Relaxed structures: WCo2Ga

One point defect at a time was put into WCo2Ga: Co-on-W antisite; Ga-on-W antisite. The perfect cell has 32 atoms. Its lattice was held, and the atoms relaxed.

WCo2Ga (P4/mmm), relaxed in r2SCAN:
{"group": "P4/mmm", "cell": {"a": 2.703, "c": 6.637}, "sites": [["Co", "2g", 0, 0, 0.2683], ["Ga", "1d", 0.5, 0.5, 0.5], ["W", "1c", 0.5, 0.5, 0]]}

A neutral Co-on-W antisite in WCo2Ga (P4/mmm), 32-atom cell, relaxed in r2SCAN:
{"group": "I4/mmm", "cell": {"a": 7.645, "c": 13.273}, "sites": [["Co", "2a", 0, 0, 0], ["Co", "16n", 0, 0.2459, 0.1321], ["Co", "16n", 0, 0.2507, 0.3677], ["Ga", "4d", 0, 0.5, 0.25], ["Ga", "4e", 0, 0, 0.2516], ["Ga", "8f", 0.25, 0.25, 0.25], ["W", "2b", 0, 0, 0.5], ["W", "4c", 0, 0.5, 0], ["W", "8h", 0.2442, 0.2442, 0]]}

A neutral Co-on-W antisite in WCo2Ga (P4/mmm), 32-atom cell, relaxed in PBEsol:
{"group": "I4/mmm", "cell": {"a": 7.629, "c": 13.243}, "sites": [["Co", "2a", 0, 0, 0], ["Co", "16n", 0, 0.2457, 0.1314], ["Co", "16n", 0, 0.2507, 0.3685], ["Ga", "4d", 0, 0.5, 0.25], ["Ga", "4e", 0, 0, 0.2517], ["Ga", "8f", 0.25, 0.25, 0.25], ["W", "2b", 0, 0, 0.5], ["W", "4c", 0, 0.5, 0], ["W", "8h", 0.2441, 0.2441, 0]]}

A neutral Ga-on-W antisite in WCo2Ga (P4/mmm), 32-atom cell, relaxed in r2SCAN:
{"group": "I4/mmm", "cell": {"a": 7.645, "c": 13.273}, "sites": [["Co", "16n", 0, 0.2499, 0.1323], ["Co", "16n", 0, 0.2507, 0.3669], ["Ga", "2a", 0, 0, 0], ["Ga", "4d", 0, 0.5, 0.25], ["Ga", "4e", 0, 0, 0.251], ["Ga", "8f", 0.25, 0.25, 0.25], ["W", "2b", 0, 0, 0.5], ["W", "4c", 0, 0.5, 0], ["W", "8h", 0.2482, 0.2482, 0.5]]}

A neutral Ga-on-W antisite in WCo2Ga (P4/mmm), 32-atom cell, relaxed in PBEsol:
{"group": "I4/mmm", "cell": {"a": 7.629, "c": 13.243}, "sites": [["Co", "16n", 0, 0.2497, 0.1317], ["Co", "16n", 0, 0.2508, 0.3676], ["Ga", "2a", 0, 0, 0], ["Ga", "4d", 0, 0.5, 0.25], ["Ga", "4e", 0, 0, 0.2511], ["Ga", "8f", 0.25, 0.25, 0.25], ["W", "2b", 0, 0, 0.5], ["W", "4c", 0, 0.5, 0], ["W", "8h", 0.248, 0.248, 0.5]]}
